Computed properties of VZn5Ag2 (I4/mmm)

This crystal was derived from MnAu5Ag2 (I4/mmm) by replacing Mn by V, then replacing Au by Zn.

Method
The geometry is from r2SCAN (our DFT code, 500 eV cutoff) under symmetry constraints. Values from PBEsol (our DFT code) and the machine-learned potential PET-OMat-S follow a separate relaxation.

Computing times, on virtual CPUs of a shared AMD EPYC server
Method | k-points | One run
r2SCAN (our DFT code) | 10×10×10 | 2.5 min on 2 CPUs
r2SCAN (VASP) | 10×10×10 | not given
PBEsol (our DFT code) | 10×10×10 | 1.7 min on 1 CPU
r2SCAN (our DFT code, second run) | 10×10×10 | 2 min on 1 CPU
HSE06 (our DFT code) | 8×8×8 | 3.5 min on 16 CPUs
HSEsol (our DFT code) | 8×8×8 | 71 s on 16 CPUs
PET-OMat-S | n/a | under 1 s on 1 CPU
PBEsol+DMFT (w2dynamics) | 10×10×10 | not given
One run is the wall time to compute the 8-atom cell from scratch, at fixed geometry with those k-points, plus any analysis of its bands, orbitals and charges, which differs between methods. DMFT's k-points and times are for primitive cells, which can have fewer atoms, and one run covers its bands and all the iterations of its loop.

r2SCAN tends to overstate a metal's moments. The density of states is a broadened average over interpolated bands, and can be 20% or more from the value at the Fermi level itself. Bulk VZn5Ag2 was computed with parallel spins. At its relaxed geometry under PBEsol, one antiparallel start ends about 15 meV per magnetic atom higher, and no other order was tried. That test may not hold for r2SCAN, which finds much larger moments.

Properties
Property | Method and value
Formation energy (eV/atom) | r2SCAN gives −0.029, PBEsol gives −0.028, PET-OMat-S gives −0.020
Spin moment per atom (μB) | r2SCAN gives 0.15, PBEsol gives 0.08
Volume per atom (Å³) | r2SCAN gives 14.78, PBEsol gives 14.42, PET-OMat-S gives 15.29
Bulk modulus (GPa) | PBEsol gives 118, PET-OMat-S gives 93
Density of states at E_F (states/eV per atom) | r2SCAN gives 0.33, PBEsol gives 0.42
Shear modulus (GPa) | PBEsol gives 48, PET-OMat-S gives 41
Debye temperature from elasticity (K) | PBEsol gives 324, PET-OMat-S gives 304

It has no band gap in r2SCAN, and the states at the Fermi level are mainly V d and Zn p. It has none in HSE06 or HSEsol either. Dynamical mean-field theory (PBEsol+DMFT in w2dynamics; U = 4.9 eV and J = 0.64 eV on V d) describes the paramagnet at 600 K. Such results depend on U and J. The paramagnet is a metal whose quasiparticles are damped, so its mass enhancement is rough. It has a mass enhancement of 2.4 and unscreened d moments of up to 1.6 μB.

Stability
At 0 K, PBEsol finds no imaginary vibration at the zone centre.

Structure
{"space_group": "I4/mmm (No. 139)", "abc_angstrom": [3.888, 3.888, 15.652], "angles": [90, 90, 90], "sites": [["V", "2a", 0, 0, 0], ["Ag", "4e", 0, 0, 0.237], ["Zn", "2b", 0, 0, 0.5], ["Zn", "8g", 0, 0.5, 0.119]]}